Relaxed structures: Mo4S7Te

One point defect at a time was put into Mo4S7Te: S vacancy (site 4 of 7); Te-on-S antisite (site 5 of 7); Te interstitial. The perfect cell has 24 atoms. Its lattice was held, and the atoms relaxed.

A neutral S vacancy (site 4 of 7) in Mo4S7Te (Cm), 24-atom cell, relaxed in r2SCAN+D3(BJ):
23
Lattice="1.1184 -3.2097 -5.4334 1.1184 3.2097 -5.4334 13.0133 1.6048 -0.1329" pbc="T T T"
Te 13.486 1.618 -9.465
S 6.772 1.601 -8.977
Mo 5.069 0 -8.386
Mo 11.221 1.587 -8.015
S 3.188 0 -6.878
S 12.528 0 -6.856
S 12.54 3.209 -6.872
S 6.217 0 -6.268
S 6.218 3.21 -6.263
Mo 4.521 -1.605 -5.67
Mo 4.521 1.605 -5.67
Mo 10.683 0.001 -5.405
Mo 10.663 3.21 -5.373
S 9.021 -1.609 -4.743
S 9.021 1.609 -4.743
S 2.636 -1.604 -4.175
S 2.637 1.603 -4.174
Te 12.368 1.592 -4.032
S 5.653 1.608 -3.544
Mo 3.956 0 -2.951
Mo 10.103 1.622 -2.582
S 8.397 0 -2.03
S 2.072 0 -1.446

A neutral S vacancy (site 4 of 7) in Mo4S7Te (Cm), 24-atom cell, relaxed in rVV10:
23
Lattice="1.1367 -3.2612 -5.5103 1.1367 3.2612 -5.5103 13.1062 1.6306 -0.1593" pbc="T T T"
Te 13.621 1.641 -9.617
S 6.851 1.627 -9.11
Mo 5.124 0 -8.511
Mo 11.31 1.615 -8.149
S 3.214 -0.001 -6.982
S 12.632 0.001 -6.972
S 12.647 3.262 -6.984
S 6.287 -0.001 -6.362
S 6.288 3.261 -6.357
Mo 4.566 -1.631 -5.757
Mo 4.566 1.63 -5.757
Mo 10.763 0 -5.498
Mo 10.741 3.262 -5.468
S 9.078 -1.633 -4.829
S 9.078 1.634 -4.829
S 2.654 -1.63 -4.241
S 2.655 1.629 -4.24
Te 12.484 1.621 -4.107
S 5.714 1.634 -3.599
Mo 3.992 -0.001 -2.999
Mo 10.173 1.647 -2.638
S 8.443 0 -2.08
S 2.08 0 -1.473

A neutral Te-on-S antisite (site 5 of 7) in Mo4S7Te (Cm), 24-atom cell, relaxed in r2SCAN+D3(BJ):
24
Lattice="1.1184 -3.2097 -5.4334 1.1184 3.2097 -5.4334 13.0133 1.6048 -0.1329" pbc="T T T"
Te 13.561 1.606 -9.467
S 6.67 1.604 -8.998
Mo 4.974 0 -8.433
Mo 11.289 1.608 -8.018
S 9.589 0 -7.478
S 3.135 0 -6.888
S 12.615 0 -6.83
S 12.62 3.21 -6.831
S 6.115 3.209 -6.282
Te 6.486 0 -6.203
Mo 4.411 -1.632 -5.675
Mo 4.411 1.632 -5.675
Mo 10.729 0 -5.366
Mo 10.736 3.21 -5.369
S 9.081 -1.612 -4.719
S 9.081 1.613 -4.719
S 2.531 -1.597 -4.191
S 2.53 1.597 -4.19
Te 12.44 1.604 -4.036
S 5.552 1.606 -3.564
Mo 3.857 0 -2.97
Mo 10.171 1.602 -2.584
S 8.457 0 -2.036
S 1.963 0 -1.475

A neutral Te-on-S antisite (site 5 of 7) in Mo4S7Te (Cm), 24-atom cell, relaxed in rVV10:
24
Lattice="1.1367 -3.2612 -5.5103 1.1367 3.2612 -5.5103 13.1062 1.6306 -0.1593" pbc="T T T"
Te 13.697 1.632 -9.617
S 6.743 1.629 -9.13
Mo 5.022 0 -8.559
Mo 11.385 1.635 -8.148
S 9.661 0.001 -7.605
S 3.158 -0.001 -6.991
S 12.729 0 -6.945
S 12.734 3.262 -6.945
S 6.18 3.261 -6.377
Te 6.561 -0.001 -6.294
Mo 4.45 -1.66 -5.763
Mo 4.45 1.659 -5.763
Mo 10.815 0 -5.461
Mo 10.821 3.262 -5.464
S 9.145 -1.639 -4.804
S 9.145 1.64 -4.805
S 2.544 -1.622 -4.257
S 2.544 1.622 -4.257
Te 12.557 1.63 -4.109
S 5.606 1.632 -3.62
Mo 3.888 0 -3.018
Mo 10.248 1.627 -2.638
S 8.507 0 -2.085
S 1.965 -0.001 -1.503

A neutral Te interstitial in Mo4S7Te (Cm), 24-atom cell, relaxed in r2SCAN+D3(BJ) (doubtful: the cells may differ in a second way, such as a distortion that only some of them made, so their differences needn't come from the stated change):
25
Lattice="1.1184 -3.2097 -5.4334 1.1184 3.2097 -5.4334 13.0133 1.6048 -0.1329" pbc="T T T"
Te 13.51 1.666 -10.421
Mo 11.159 1.686 -9.014
S 9.476 0.063 -8.411
S 6.924 1.638 -8.021
S 12.325 0.024 -7.854
Mo 5.276 0.023 -7.459
Te 1.479 -0.836 -6.958
Mo 10.609 0.053 -6.283
Mo 10.665 3.254 -6.311
S 3.506 0.039 -5.889
S 8.998 -1.573 -5.695
S 8.984 1.667 -5.699
S 6.392 0.013 -5.319
S 6.39 3.241 -5.33
Te 12.368 1.648 -4.929
Mo 4.711 -1.609 -4.697
Mo 4.744 1.649 -4.699
Mo 9.994 1.622 -3.57
S 2.79 -1.591 -3.226
S 2.829 1.634 -3.249
S 8.355 0.029 -2.964
S 5.821 1.619 -2.581
S 11.379 0.063 -2.384
Mo 4.111 0.022 -2.006
S 2.252 0.004 -0.48

A neutral Te interstitial in Mo4S7Te (Cm), 24-atom cell, relaxed in rVV10 (doubtful: the cells may differ in a second way, such as a distortion that only some of them made, so their differences needn't come from the stated change):
25
Lattice="1.1367 -3.2612 -5.5103 1.1367 3.2612 -5.5103 13.1062 1.6306 -0.1593" pbc="T T T"
Te 13.653 1.685 -10.583
Mo 11.254 1.71 -9.16
S 9.551 0.057 -8.548
S 6.993 1.672 -8.142
S 12.42 0.013 -7.984
Mo 5.329 0.031 -7.575
Te 1.508 -0.854 -7.07
Mo 10.693 0.047 -6.383
Mo 10.755 3.301 -6.416
S 3.544 0.054 -5.975
S 9.065 -1.605 -5.792
S 9.051 1.688 -5.796
S 6.456 0.02 -5.402
S 6.452 3.302 -5.415
Te 12.489 1.668 -5.009
Mo 4.752 -1.629 -4.771
Mo 4.788 1.687 -4.773
Mo 10.07 1.635 -3.639
S 2.8 -1.611 -3.28
S 2.843 1.668 -3.307
S 8.412 0.022 -3.021
S 5.873 1.651 -2.624
S 11.479 0.055 -2.432
Mo 4.138 0.029 -2.044
S 2.252 0.012 -0.495
